Cu12Ga3Ge (Fmm2)

Cu12Ga3Ge was modelled from Cu3Ge (Pmmn) by replacing 75% of the Ge by Ga in an ordered pattern.

VASP relaxed the cell in r2SCAN, with PBE PAW potentials (Cu, Ga_d, Ge_d), a 500 eV cutoff, Gaussian smearing of 0.1 eV. A copy was also relaxed with the machine-learned potential PET-OMAD-S.

Computing times, on virtual CPUs of a shared Intel Xeon server
Method | k-points | One run
r2SCAN (VASP) | 6×6×6 | not given
r2SCAN (GPAW) | 6×6×6 | 6.4 min on 8 CPUs
PET-OMAD-S | n/a | under 1 s on 1 CPU
One run is the wall time to compute the 16-atom cell from scratch, at fixed geometry with those k-points, plus any analysis of its bands, orbitals and charges, which differs between methods.

The density of states is a broadened average over interpolated bands, and can be 20% or more from the value at the Fermi level itself.

Method | Formation energy (eV/atom) | Volume per atom (Å³) | Bulk modulus (GPa) | Density of states within 0.4 eV of E_F (states/eV per atom)
r2SCAN | −0.079 | 12.21 | n/a | 0.29
PET-OMAD-S | −0.108 | 12.05 | 131 | n/a

It has no band gap in r2SCAN.

At 0 K, PET-OMAD-S finds no imaginary vibration at the zone centre.

The crystal is orthorhombic, Fmm2 (No. 42), with a = 8.369 Å, b = 10.361 Å, c = 9.014 Å. Its sites are Cu 8d (0.250, 0, 0.167), 8c (0, 0.2503, 0.333), 16e (0.249, 0.1247, 0.418), 8c (0, 0.3749, 0.081), 8c (0, 0.1259, 0.083); Ga 8b (1/4, 1/4, 0.164), 4a (0, 0, 0.334); Ge 4a (0, 0, 0.835).